Relaxed structures: Pb3O4

In Pb3O4, one Pb atom in 12 (site 1 of 2) was replaced by Sr or Gd. All runs used one cell of 28 atoms, in which the atoms and the lattice relaxed.

Pb3O4 (Pbam), relaxed in PBEsol:
{"group": "Pbam", "cell": {"a": 6.799, "b": 9.932, "c": 3.445}, "sites": [["O", "4g", 0.1487, 0.1929, 0], ["O", "4h", 0.1635, 0.9101, 0.5], ["Pb", "2a", 0, 0, 0], ["Pb", "4h", 0.0114, 0.6897, 0.5]]}

Sr substituting for Pb (site 1 of 2) in Pb3O4 (Pbam), 1 in 12, relaxed in PBEsol:
{"group": "C2/m", "cell": {"a": 12.918, "b": 7.021, "c": 10.26, "beta": 91.39}, "sites": [["O", "4i", 0.082, 0.5, 0.807], ["O", "4i", 0.0823, 0, 0.7846], ["O", "4i", 0.1724, 0, 0.305], ["O", "4i", 0.1785, 0.5, 0.3129], ["O", "8j", 0.0902, 0.2746, 0.0965], ["O", "8j", 0.1625, 0.2555, 0.5786], ["Pb", "2b", 0, 0.5, 0], ["Pb", "4i", 0.2465, 0, 0.4982], ["Pb", "8j", 0.0125, 0.2523, 0.3042], ["Pb", "8j", 0.2373, 0.2445, 0.8026], ["Sr", "2a", 0, 0, 0]]}

Sr substituting for Pb (site 1 of 2) in Pb3O4 (Pbam), 1 in 12, relaxed in r2SCAN (doubtful: it relaxed to a cell whose proportions differ from the given one's by over 8%):
{"group": "C2/m", "cell": {"a": 13.82, "b": 7.06, "c": 9.946, "beta": 90.01}, "sites": [["O", "4i", 0.0796, 0, 0.2234], ["O", "4i", 0.0856, 0.5, 0.1923], ["O", "4i", 0.1672, 0, 0.6899], ["O", "4i", 0.1779, 0.5, 0.6842], ["O", "8j", 0.0758, 0.2759, 0.8899], ["O", "8j", 0.1749, 0.2586, 0.4096], ["Pb", "2b", 0, 0.5, 0], ["Pb", "4i", 0.2441, 0, 0.5002], ["Pb", "8j", 0.0143, 0.2568, 0.3121], ["Pb", "8j", 0.2365, 0.2524, 0.808], ["Sr", "2a", 0, 0, 0]]}

Gd substituting for Pb (site 1 of 2) in Pb3O4 (Pbam), 1 in 12, spin-polarized, relaxed in PBEsol:
{"group": "C2/m", "cell": {"a": 13.26, "b": 6.942, "c": 10.06, "beta": 90.67}, "sites": [["Gd", "2a", 0, 0, 0], ["O", "4i", 0.0774, 0, 0.797], ["O", "4i", 0.0785, 0.5, 0.8075], ["O", "4i", 0.1734, 0, 0.3049], ["O", "4i", 0.1773, 0.5, 0.3087], ["O", "8j", 0.0849, 0.2596, 0.0919], ["O", "8j", 0.1664, 0.2535, 0.5849], ["Pb", "2b", 0, 0.5, 0], ["Pb", "4i", 0.2479, 0, 0.4994], ["Pb", "8j", 0.0072, 0.2508, 0.3076], ["Pb", "8j", 0.2427, 0.2475, 0.808]]}

Gd substituting for Pb (site 1 of 2) in Pb3O4 (Pbam), 1 in 12, spin-polarized, relaxed in r2SCAN:
{"group": "C2/m", "cell": {"a": 13.781, "b": 6.966, "c": 9.986, "beta": 90.43}, "sites": [["Gd", "2a", 0, 0, 0], ["O", "4i", 0.0768, 0, 0.7964], ["O", "4i", 0.0798, 0.5, 0.8096], ["O", "4i", 0.1716, 0, 0.308], ["O", "4i", 0.176, 0.5, 0.3118], ["O", "8j", 0.0785, 0.2609, 0.0975], ["O", "8j", 0.1729, 0.2538, 0.5901], ["Pb", "2b", 0, 0.5, 0], ["Pb", "4i", 0.2476, 0, 0.4995], ["Pb", "8j", 0.0083, 0.2523, 0.6898], ["Pb", "8j", 0.2414, 0.2519, 0.1905]]}
